Relaxed structures from a DFT study of C on Hf's site in HfO2 (P21/c); neutral, C relaxed off the site, like an interstitial beside a vacancy

They can include metastable forms, forms that only their symmetry keeps from distorting, and reference structures, such as a clean host or a free molecule. Many lattices were held, and may come from another functional.

A supercell with the defect (1 C, 23 Hf and 48 O atoms), relaxed in r2SCAN:
72
Lattice="5.95 -5.1583 -5.2013 5.95 5.1583 -5.2013 9.3195 0 5.1823" pbc="T T T"
O 11.07 1.43 -7.734
O 11.584 -1.426 -7.634
O 13.634 0.953 -7.327
O 8.369 0.82 -6.933
Hf 10.154 -0.218 -6.76
Hf 15.355 -0.239 -6.614
Hf 7.221 2.425 -6.277
O 14.058 -1.655 -6.072
O 8.991 3.434 -6
O 8.944 -1.773 -5.925
O 15.898 1.249 -5.325
O 10.75 1.277 -5.229
O 6.105 3.822 -5.224
O 6.233 -1.278 -5.085
O 11.308 -1.219 -5.087
O 16.368 -1.25 -5.079
O 13.17 1.582 -4.598
O 7.993 -3.597 -4.259
O 7.963 1.83 -4.313
Hf 9.727 2.734 -4.17
Hf 14.797 2.799 -4.164
Hf 4.693 -2.452 -4.098
Hf 14.802 -2.385 -4.138
Hf 9.822 -2.284 -4.132
Hf 6.829 0.213 -3.706
Hf 11.959 0.232 -3.683
Hf 17.023 0.24 -3.646
O 8.508 4.647 -3.51
C 7.993 -4.508 -3.364
O 8.574 -0.859 -3.429
O 13.64 -0.894 -3.411
O 18.669 -0.886 -3.383
O 10.354 -3.807 -2.722
O 5.273 1.285 -2.737
O 10.381 1.329 -2.709
O 15.423 1.345 -2.74
O 15.923 -1.36 -2.501
O 5.814 -1.292 -2.518
O 10.889 -1.309 -2.507
O 10.737 3.833 -2.527
O 12.73 0.939 -1.869
O 12.653 -4.278 -1.842
O 2.474 0.858 -1.791
O 7.587 0.87 -1.809
Hf 4.185 -0.205 -1.56
Hf 9.281 -0.212 -1.538
Hf 14.396 -0.222 -1.517
Hf 11.537 -2.774 -1.085
Hf 16.519 -2.813 -1.139
Hf 6.316 -2.743 -1.114
Hf 11.524 2.348 -1.071
Hf 6.385 2.359 -1.143
O 8.105 -1.728 -0.857
O 13.176 -1.646 -0.793
O 13.091 3.554 -0.78
O 14.933 -3.788 -0.266
O 15.034 1.213 -0.124
O 4.832 1.26 -0.119
O 9.93 1.255 -0.141
O 5.352 -1.263 0.08
O 10.401 -1.255 0.077
O 12.239 -3.453 0.794
O 7.148 1.711 0.771
O 12.268 1.687 0.759
Hf 13.996 2.863 1.066
Hf 5.991 0.237 1.503
Hf 11.097 0.195 1.484
O 7.63 -0.937 1.793
O 12.79 -0.901 1.785
O 9.514 1.311 2.417
O 9.998 -1.317 2.642
Hf 8.456 -0.215 3.703

A supercell with the defect (1 C, 47 Hf and 96 O atoms), relaxed in r2SCAN:
144
Lattice="-4.2297 10.3166 -5.1886 -4.2297 -10.3166 -5.1886 -6.8102 0 10.3962" pbc="T T T"
O -8.759 -1.426 -7.614
O -6.714 0.945 -7.298
O -6.83 -4.281 -6.984
Hf -10.168 -0.196 -6.749
Hf -8.034 -2.786 -6.294
Hf -8.098 2.41 -6.275
O -6.29 -1.654 -6.032
O -6.296 3.419 -6.021
O -4.55 -8.94 -5.421
O -4.483 -3.905 -5.306
O -4.452 1.224 -5.286
O -4.458 6.36 -5.29
O -9.58 1.248 -5.227
O -9.061 -1.246 -5.057
O -7.191 1.578 -4.547
O -7.257 -3.43 -4.385
O -7.249 6.864 -4.376
Hf -5.501 -7.6 -4.094
Hf -5.557 -2.376 -4.093
Hf -10.63 -2.342 -4.112
Hf -5.562 2.777 -4.129
Hf -5.502 8.02 -4.098
Hf -8.41 -4.946 -3.681
Hf -3.346 -4.948 -3.675
Hf -8.436 0.206 -3.674
Hf -8.425 5.388 -3.669
Hf -3.353 5.373 -3.678
Hf -3.307 0.217 -3.622
O -6.703 -6.023 -3.402
O -6.723 -0.884 -3.388
O -11.796 -0.839 -3.385
O -6.756 4.23 -3.394
O -9.991 -3.825 -2.695
O -4.907 -3.816 -2.706
O -9.997 1.329 -2.672
O -4.915 1.329 -2.709
O -4.914 6.435 -2.72
O -5.034 -8.863 -2.543
O -4.38 -6.429 -2.486
O -9.503 -1.319 -2.467
O -4.419 -1.324 -2.482
O -9.514 3.822 -2.47
O -4.411 3.827 -2.5
O -7.693 -4.285 -1.787
O -2.59 -4.286 -1.794
O -12.797 0.869 -1.752
O -7.667 0.9 -1.819
O -2.61 0.867 -1.779
O -7.692 6.016 -1.788
Hf -5.99 -5.37 -1.531
Hf -11.081 -0.196 -1.503
Hf -5.966 -0.212 -1.514
Hf -5.968 4.944 -1.524
Hf -8.854 -2.779 -1.084
Hf -3.758 -2.789 -1.055
Hf -8.846 2.364 -1.08
Hf -3.763 2.374 -1.074
Hf -8.847 7.533 -1.074
O -7.151 -6.862 -0.784
O -12.224 -1.723 -0.789
O -7.162 -1.703 -0.797
O -2.135 -1.656 -0.786
O -7.152 3.448 -0.794
O -2.081 3.476 -0.81
O -7.158 8.615 -0.787
O -12.258 3.401 -0.714
O -10.46 -3.867 -0.087
O -5.348 -3.92 -0.098
O -10.434 1.27 -0.08
O -5.345 1.259 -0.11
O -10.422 6.409 -0.095
O -5.34 6.415 -0.114
O -9.938 -6.374 0.113
O -4.832 -6.434 0.103
O -4.871 -1.251 0.117
O -9.931 -1.233 0.128
O -9.912 3.929 0.134
O -4.849 3.92 0.105
O -8.14 -8.579 0.826
O -8.137 -3.45 0.813
O -8.129 1.723 0.82
O -3.048 1.734 0.815
O -8.122 6.902 0.827
O -13.24 -3.341 0.894
Hf -11.472 -2.422 1.033
O -13.207 1.559 0.967
Hf -6.421 -7.537 1.097
Hf -6.41 -2.372 1.088
Hf -6.398 2.805 1.082
Hf -11.394 2.869 1.109
Hf -9.284 -4.954 1.532
Hf -9.281 0.228 1.522
Hf -4.207 0.222 1.519
Hf -9.273 5.423 1.554
O -12.69 -0.514 1.712
O -7.592 -6.039 1.833
O -7.601 -0.875 1.798
O -2.519 -0.845 1.784
O -12.661 4.272 1.806
O -7.573 4.313 1.794
C -13.212 0.647 1.862
O -10.836 -3.838 2.489
O -5.78 -3.845 2.496
O -5.8 1.329 2.483
O -10.853 1.352 2.516
O -10.867 6.505 2.507
O -10.373 -6.509 2.719
O -10.467 -1.342 2.704
O -5.294 -1.34 2.703
O -10.339 3.849 2.718
O -5.268 3.829 2.7
O -10.333 9.002 2.678
O -8.555 -4.327 3.43
O -8.585 0.827 3.429
O -3.507 0.847 3.416
O -8.56 6.017 3.447
Hf -11.954 -5.378 3.697
Hf -6.842 -5.391 3.701
Hf -6.835 -0.216 3.679
Hf -11.937 4.943 3.701
Hf -6.841 4.956 3.665
Hf -11.806 -0.255 3.814
Hf -9.798 -7.967 4.089
Hf -9.706 -2.832 4.132
Hf -9.702 2.377 4.136
Hf -4.627 2.361 4.106
Hf -9.769 7.584 4.146
O -8.022 -1.722 4.383
O -7.987 3.422 4.368
O -6.199 1.26 5.072
O -10.866 8.98 5.197
O -10.764 -6.41 5.321
O -10.764 -1.27 5.333
O -5.714 -1.242 5.29
O -10.802 3.871 5.314
O -8.976 -3.451 6
O -8.979 1.732 6.018
Hf -7.264 -2.356 6.281
Hf -7.26 2.798 6.269
Hf -5.063 0.211 6.703
O -8.427 -0.869 7.011
O -8.418 4.327 6.961
O -6.611 1.326 7.645
Hf -7.662 -0.212 8.935

A supercell with the defect (1 C, 23 Hf and 48 O atoms), relaxed in HSE06:
72
Lattice="5.9533 -5.1465 -5.1997 5.9533 5.1465 -5.1997 9.3196 0 5.1751" pbc="T T T"
O 11.083 1.431 -7.727
O 11.58 -1.425 -7.629
O 13.655 0.968 -7.334
O 8.383 0.83 -6.942
Hf 10.159 -0.214 -6.759
Hf 15.362 -0.235 -6.612
Hf 7.229 2.423 -6.271
O 14.061 -1.639 -6.06
O 8.992 3.44 -5.985
O 8.946 -1.759 -5.913
O 15.915 1.251 -5.326
O 10.765 1.28 -5.226
O 6.1 3.809 -5.228
O 6.234 -1.275 -5.081
O 11.309 -1.213 -5.085
O 16.369 -1.246 -5.078
O 13.183 1.573 -4.607
O 8.014 -3.597 -4.262
O 7.978 1.817 -4.325
Hf 9.736 2.728 -4.173
Hf 14.802 2.796 -4.166
Hf 4.698 -2.444 -4.096
Hf 14.807 -2.377 -4.141
Hf 9.829 -2.276 -4.132
Hf 6.837 0.215 -3.702
Hf 11.969 0.234 -3.681
Hf 17.033 0.242 -3.647
O 8.511 4.639 -3.494
C 8.009 -4.492 -3.36
O 8.575 -0.865 -3.416
O 13.64 -0.899 -3.4
O 18.67 -0.891 -3.375
O 10.367 -3.798 -2.723
O 5.285 1.282 -2.736
O 10.395 1.325 -2.71
O 15.437 1.343 -2.744
O 15.923 -1.352 -2.502
O 5.812 -1.284 -2.515
O 10.889 -1.302 -2.507
O 10.736 3.825 -2.526
O 12.665 -4.255 -1.855
O 12.744 0.95 -1.881
O 2.484 0.869 -1.8
O 7.6 0.883 -1.821
Hf 4.188 -0.202 -1.562
Hf 9.286 -0.208 -1.54
Hf 14.401 -0.218 -1.521
Hf 11.545 -2.764 -1.084
Hf 16.525 -2.802 -1.144
Hf 6.32 -2.732 -1.11
Hf 11.531 2.345 -1.071
Hf 6.39 2.357 -1.142
O 8.101 -1.708 -0.844
O 13.177 -1.63 -0.783
O 13.087 3.56 -0.77
O 14.944 -3.774 -0.276
O 15.049 1.212 -0.129
O 4.844 1.261 -0.12
O 9.942 1.257 -0.144
O 5.35 -1.259 0.08
O 10.399 -1.251 0.075
O 12.28 1.674 0.744
O 12.252 -3.453 0.779
O 7.158 1.7 0.758
Hf 13.997 2.857 1.06
Hf 5.996 0.239 1.503
Hf 11.102 0.196 1.482
O 7.627 -0.941 1.803
O 12.788 -0.906 1.792
O 9.526 1.311 2.411
O 9.995 -1.309 2.637
Hf 8.455 -0.214 3.696

A supercell with the defect (1 C, 23 Hf and 48 O atoms), relaxed in PBEsol:
72
Lattice="5.9388 -5.1564 -5.1834 5.9388 5.1564 -5.1834 9.2859 0 5.1461" pbc="T T T"
O 11.047 1.43 -7.707
O 11.57 -1.421 -7.617
O 13.601 0.943 -7.299
O 8.35 0.809 -6.894
Hf 10.139 -0.22 -6.736
Hf 15.327 -0.242 -6.602
Hf 7.203 2.42 -6.255
O 14.033 -1.664 -6.068
O 8.977 3.421 -5.995
O 8.931 -1.778 -5.918
O 15.853 1.247 -5.305
O 10.725 1.277 -5.21
O 6.105 3.827 -5.205
O 6.23 -1.271 -5.075
O 11.289 -1.214 -5.082
O 16.342 -1.248 -5.077
O 13.134 1.601 -4.574
O 7.94 1.844 -4.289
O 7.977 -3.579 -4.247
Hf 9.708 2.743 -4.161
Hf 4.691 -2.44 -4.083
Hf 14.772 -2.374 -4.136
Hf 9.805 -2.279 -4.124
Hf 6.813 0.222 -3.694
Hf 11.925 0.24 -3.675
Hf 16.975 0.247 -3.645
O 8.506 4.651 -3.512
C 7.983 -4.499 -3.356
O 13.615 -0.874 -3.423
O 18.626 -0.871 -3.4
O 8.56 -0.844 -3.434
O 10.321 -3.801 -2.709
O 5.259 1.289 -2.72
O 10.349 1.334 -2.7
O 15.377 1.351 -2.733
O 15.887 -1.36 -2.516
O 5.807 -1.291 -2.519
O 10.869 -1.307 -2.512
O 10.722 3.833 -2.535
O 12.69 0.923 -1.856
O 12.611 -4.292 -1.83
O 2.467 0.847 -1.773
O 7.565 0.86 -1.795
Hf 4.184 -0.209 -1.557
Hf 9.265 -0.215 -1.541
Hf 14.365 -0.226 -1.526
Hf 11.499 -2.777 -1.09
Hf 16.471 -2.817 -1.15
Hf 6.299 -2.744 -1.112
Hf 11.489 2.346 -1.078
Hf 6.366 2.357 -1.141
O 8.092 -1.739 -0.876
O 13.148 -1.66 -0.817
O 13.065 3.541 -0.805
O 14.89 -3.788 -0.271
O 14.984 1.216 -0.131
O 4.815 1.26 -0.116
O 9.898 1.254 -0.142
O 5.341 -1.255 0.067
O 10.379 -1.25 0.059
O 12.196 -3.432 0.792
O 7.12 1.731 0.776
O 12.228 1.703 0.756
Hf 8.828 -2.348 1.024
Hf 13.96 2.866 1.044
Hf 5.968 0.245 1.491
Hf 11.06 0.205 1.465
O 12.759 -0.883 1.747
O 7.616 -0.914 1.763
O 9.481 1.315 2.403
O 9.972 -1.315 2.612
Hf 8.436 -0.215 3.675
